AuCu5Sn6 (C2/m)

The starting structure is that of SnCu (P6_3/mmc), with 1/6 of the Cu replaced by Au in one ordered arrangement.

Structure relaxed by PBE in the program VASP. Relaxed separately: the machine-learned potential PET-OMat-S.

Computing times, on virtual CPUs of a shared server
Method | k-points | One run
PBE (VASP) | 8×8×3 | 3 min on 12 CPUs
PET-OMat-S | n/a | under 1 s on 1 CPU
One run is the wall time to compute the 12-atom cell from scratch, at fixed geometry with those k-points, plus any analysis of its bands, orbitals and charges, which differs between methods.

The density of states is a broadened average over interpolated bands, and can be 20% or more from the value at the Fermi level itself.

Formation energy (eV/atom): PBE gives −0.052, PET-OMat-S gives −0.053
Volume per atom (Å³): PBE gives 20.09, PET-OMat-S gives 20.24
Bulk modulus (GPa): PET-OMat-S gives 67
Density of states within 0.4 eV of E_F (states/eV per atom): PBE gives 0.38

It has no band gap in PBE, and the states at the Fermi level are mainly Sn p and Cu d.

At 0 K, PET-OMat-S finds no imaginary vibration in a supercell of 48 atoms.

Monoclinic, C2/m (No. 12), with a = 12.652 Å, b = 4.217 Å, c = 9.038 Å, β = 90.4°
Cu 4i (0.3312, 0, 0.322), 2a (0, 0, 0), 4i (0.1652, 0, 0.165)
Sn 4i (0.5280, 0, 0.187), 4i (0.1478, 0, 0.472), 4i (0.8046, 0, 0.136)
Au 2d (0, 1/2, 1/2)